Relaxed structures: Au2AgSn

Biaxial strain was applied to Au2AgSn in the (0001) plane. Positive strain is tensile. The atoms and the rest of the lattice relaxed, so that the only stress is the imposed one.

Au2AgSn (P-6m2), unstable to distortion according to a learned potential, relaxed in r2SCAN (VASP):
{"group": "P-6m2", "cell": {"a": 4.259, "c": 5.547}, "sites": [["Ag", "1a", 0, 0, 0], ["Au", "2i", "2/3", "1/3", 0.2467], ["Sn", "1d", "1/3", "2/3", 0.5]]}

Au2AgSn (P-6m2), unstable to distortion according to a learned potential, relaxed in PBEsol (GPAW):
{"group": "P-6m2", "cell": {"a": 4.206, "c": 5.541}, "sites": [["Ag", "1a", 0, 0, 0], ["Au", "2i", "2/3", "1/3", 0.2468], ["Sn", "1d", "1/3", "2/3", 0.5]]}

Au2AgSn (P-6m2), unstable to distortion according to a learned potential, relaxed in BLYP (VASP):
{"group": "P-6m2", "cell": {"a": 4.405, "c": 5.837}, "sites": [["Ag", "1a", 0, 0, 0], ["Au", "2i", "2/3", "1/3", 0.2441], ["Sn", "1d", "1/3", "2/3", 0.5]]}

Au2AgSn (P-6m2), -0.8% biaxial strain in the (0001) plane, relaxed in r2SCAN (VASP):
{"group": "P-6m2", "cell": {"a": 4.225, "c": 5.607}, "sites": [["Ag", "1a", 0, 0, 0], ["Au", "2i", "2/3", "1/3", 0.2463], ["Sn", "1d", "1/3", "2/3", 0.5]]}

Au2AgSn (P-6m2), -0.8% biaxial strain in the (0001) plane, relaxed in PBEsol (GPAW):
{"group": "P-6m2", "cell": {"a": 4.172, "c": 5.611}, "sites": [["Ag", "1a", 0, 0, 0], ["Au", "2i", "2/3", "1/3", 0.2463], ["Sn", "1d", "1/3", "2/3", 0.5]]}

Au2AgSn (P-6m2), -0.8% biaxial strain in the (0001) plane, relaxed in BLYP (VASP):
{"group": "P-6m2", "cell": {"a": 4.37, "c": 5.897}, "sites": [["Ag", "1a", 0, 0, 0], ["Au", "2i", "2/3", "1/3", 0.2438], ["Sn", "1d", "1/3", "2/3", 0.5]]}

Au2AgSn (P-6m2), +0.8% biaxial strain in the (0001) plane, relaxed in r2SCAN (VASP):
{"group": "P-6m2", "cell": {"a": 4.293, "c": 5.5}, "sites": [["Ag", "1a", 0, 0, 0], ["Au", "2i", "2/3", "1/3", 0.2468], ["Sn", "1d", "1/3", "2/3", 0.5]]}

Au2AgSn (P-6m2), +0.8% biaxial strain in the (0001) plane, relaxed in PBEsol (GPAW):
{"group": "P-6m2", "cell": {"a": 4.24, "c": 5.495}, "sites": [["Ag", "1a", 0, 0, 0], ["Au", "2i", "2/3", "1/3", 0.2469], ["Sn", "1d", "1/3", "2/3", 0.5]]}

Au2AgSn (P-6m2), +0.8% biaxial strain in the (0001) plane, relaxed in BLYP (VASP):
{"group": "P-6m2", "cell": {"a": 4.441, "c": 5.789}, "sites": [["Ag", "1a", 0, 0, 0], ["Au", "2i", "2/3", "1/3", 0.2445], ["Sn", "1d", "1/3", "2/3", 0.5]]}

Au2AgSn (P-6m2), +1.6% biaxial strain in the (0001) plane, relaxed in r2SCAN (VASP):
{"group": "P-6m2", "cell": {"a": 4.327, "c": 5.437}, "sites": [["Ag", "1a", 0, 0, 0], ["Au", "2i", "2/3", "1/3", 0.2471], ["Sn", "1d", "1/3", "2/3", 0.5]]}

Au2AgSn (P-6m2), +1.6% biaxial strain in the (0001) plane, relaxed in PBEsol (GPAW):
{"group": "P-6m2", "cell": {"a": 4.273, "c": 5.44}, "sites": [["Ag", "1a", 0, 0, 0], ["Au", "2i", "2/3", "1/3", 0.2472], ["Sn", "1d", "1/3", "2/3", 0.5]]}

Au2AgSn (P-6m2), +1.6% biaxial strain in the (0001) plane, relaxed in BLYP (VASP):
{"group": "P-6m2", "cell": {"a": 4.476, "c": 5.74}, "sites": [["Ag", "1a", 0, 0, 0], ["Au", "2i", "2/3", "1/3", 0.2449], ["Sn", "1d", "1/3", "2/3", 0.5]]}

Au2AgSn (P-6m2), +1.6% biaxial strain in the (0001) plane, other dimensions held, relaxed in r2SCAN (VASP):
{"group": "P-6m2", "cell": {"a": 4.327, "c": 5.547}, "sites": [["Ag", "1a", 0, 0, 0], ["Au", "2i", "2/3", "1/3", 0.2466], ["Sn", "1d", "1/3", "2/3", 0.5]]}

Au2AgSn (P-6m2), +1.6% biaxial strain in the (0001) plane, other dimensions held, relaxed in PBEsol (GPAW):
{"group": "P-6m2", "cell": {"a": 4.273, "c": 5.542}, "sites": [["Ag", "1a", 0, 0, 0], ["Au", "2i", "2/3", "1/3", 0.2467], ["Sn", "1d", "1/3", "2/3", 0.5]]}

Au2AgSn (P-6m2), +1.6% biaxial strain in the (0001) plane, other dimensions held, relaxed in BLYP (VASP):
{"group": "P-6m2", "cell": {"a": 4.476, "c": 5.838}, "sites": [["Ag", "1a", 0, 0, 0], ["Au", "2i", "2/3", "1/3", 0.2441], ["Sn", "1d", "1/3", "2/3", 0.5]]}
